Relaxed structures: MnFe2

Films of MnFe2 with (010) faces were cut to different thicknesses. Each has the bulk's composition, and bare surfaces. Indices refer to the conventional cell of the ordered crystal (Cmmm). On the cubic axes of the simpler crystal in which Mn and Fe aren't told apart, (010) is of the type {110}. The in-plane lattice was held at the bulk's, and all atoms relaxed.

MnFe2 (Cmmm), spin-polarized, relaxed in PBE (VASP):
{"group": "Cmmm", "cell": {"a": 2.799, "b": 3.977, "c": 12.08}, "sites": [["Fe", "2a", 0, 0, 0], ["Fe", "2c", 0, 0.5, 0.5], ["Fe", "4l", 0, 0.5, 0.1675], ["Mn", "4k", 0, 0, 0.3333]]}

The (010) surface of MnFe2 (Cmmm), 4.0 Å film, spin-polarized, relaxed in PBE (VASP) (doubtful):
12
Lattice="12.0803 0 0 0 2.7987 0 0 0 14.9894" pbc="T T F"
Fe 2.003 0 6.47
Fe 6.04 0 6.456
Fe 10.078 0 6.47
Fe 0 1.399 6.515
Mn 4.014 1.399 6.652
Mn 8.066 1.399 6.652
Mn 4.014 0 8.338
Mn 8.066 0 8.338
Fe 0 0 8.475
Fe 2.003 1.399 8.519
Fe 6.04 1.399 8.533
Fe 10.078 1.399 8.519

The (010) surface of MnFe2 (Cmmm), 6.0 Å film, spin-polarized, relaxed in PBE (VASP) (doubtful):
18
Lattice="12.0803 0 0 0 2.7987 0 0 0 16.9788" pbc="T T F"
Fe 1.967 0 6.484
Fe 6.04 0 6.533
Fe 10.113 0 6.484
Fe 0 1.399 6.464
Mn 4.031 1.399 6.483
Mn 8.049 1.399 6.483
Fe 0 0 8.489
Mn 3.969 0 8.489
Mn 8.111 0 8.489
Fe 1.969 1.399 8.489
Fe 6.04 1.399 8.489
Fe 10.111 1.399 8.489
Fe 6.04 0 10.446
Fe 1.967 0 10.495
Fe 10.113 0 10.495
Fe 0 1.399 10.515
Mn 4.031 1.399 10.496
Mn 8.049 1.399 10.496

The (010) surface of MnFe2 (Cmmm), 8.0 Å film, spin-polarized, relaxed in PBE (VASP):
24
Lattice="12.0803 0 0 0 2.7987 0 0 0 18.9682" pbc="T T F"
Fe 1.98 0 6.488
Fe 10.1 0 6.488
Fe 0 1.399 6.482
Mn 4.044 1.399 6.529
Mn 8.036 1.399 6.529
Fe 6.04 0 6.57
Fe 0 0 8.477
Fe 2.01 1.399 8.461
Fe 6.04 1.399 8.485
Fe 10.07 1.399 8.461
Mn 4.007 0 8.568
Mn 8.073 0 8.568
Mn 4.007 1.399 10.4
Mn 8.073 1.399 10.4
Fe 2.01 0 10.508
Fe 6.04 0 10.483
Fe 10.07 0 10.508
Fe 0 1.399 10.491
Mn 4.044 0 12.439
Mn 8.036 0 12.439
Fe 6.04 1.399 12.398
Fe 0 0 12.487
Fe 1.98 1.399 12.481
Fe 10.1 1.399 12.481
